Cubic Co4Si3Ge5 from first principles

This crystal was derived from CoSi2 (Fm-3m) by replacing 62.5% of the Si by Ge in an ordered pattern.

Structure relaxed by r2SCAN in the program VASP. Relaxed separately: PBEsol (VASP).

Computing times, on virtual CPUs of a shared Intel Xeon server
Method | k-points | One run
r2SCAN (VASP) | 6×6×6 | not given
PBEsol (VASP) | 6×6×6 | not given
LAK (VASP) | 6×6×6 | not given
HSE06 (VASP) | 6×6×6 | not given
PBEsol+DMFT (w2dynamics) | 8×8×8 | 5.8 min on 8 CPUs
One run is the wall time to compute the 12-atom cell from scratch, at fixed geometry with those k-points, plus any analysis of its bands, orbitals and charges, which differs between methods. HSE06 (VASP) takes its exact exchange from every second k-point along each axis. DMFT's k-points and times are for primitive cells, which can have fewer atoms, and one run covers its bands and all the iterations of its loop.

r2SCAN: This metal's shear constants change too much with the k-mesh or smearing to give. The properties listed below are for a state with no moment on Co. The thermal expansion is from quasi-harmonic theory to first order, for the perfect crystal. Against 74 measured crystals, r2SCAN's mean coefficient was typically 10% off, and one time in ten 30% or more. PBEsol's was no worse, at 9% and 21%. The phonons were computed in supercells, with k-meshes of their own and a smearing of 0.3 eV. The learned potential's expansion is only a rough guide: typically 10% off PBEsol's, and at times a third or more. A metal's electrons add a small part, which the learned potential leaves out. The heat capacity is that of harmonic phonons and any free electrons at the static lattice, with the work of expansion. Against 65 measured crystals, the heat capacity in r2SCAN or PBEsol was typically 1.5% off, and one time in ten 5% or more.

Formation energy (eV/atom): r2SCAN gives −0.141, PBEsol gives −0.315
Volume per atom (Å³): r2SCAN gives 13.78, PBEsol gives 13.76
Mean linear thermal expansion coefficient at 300 K (10⁻⁶/K): r2SCAN gives 11.8, PBEsol gives 11.4
Heat capacity at constant pressure at 300 K (J/(K·mol of atoms)): r2SCAN gives 23.4, PBEsol gives 23.5

It has no band gap in r2SCAN. It has none in HSE06 either. The hybrid sX-LDA in the program VASP has no result, as it failed a test of convergence. Dynamical mean-field theory (PBEsol+DMFT in w2dynamics; U = 7.3 eV and J = 0.88 eV on Co d) describes the paramagnet at 600 K. Such results depend on U and J. The paramagnet is a Fermi liquid. It has a mass enhancement of 1.1 and no large unscreened d moment.

At 0 K, r2SCAN finds no imaginary vibration at the zone centre. Its r2SCAN energy of mixing from CoSi2 and CoGe2 in the Fm-3m structure is +41 meV/atom.

The crystal is cubic, P-43m (No. 215), with a = 5.488 Å. Its sites are Ge 1a (0, 0, 0), 1b (1/2, 1/2, 1/2), 3d (0, 0, 1/2); Si 3c (0, 1/2, 1/2); Co 4e (0.254, 0.254, 0.254).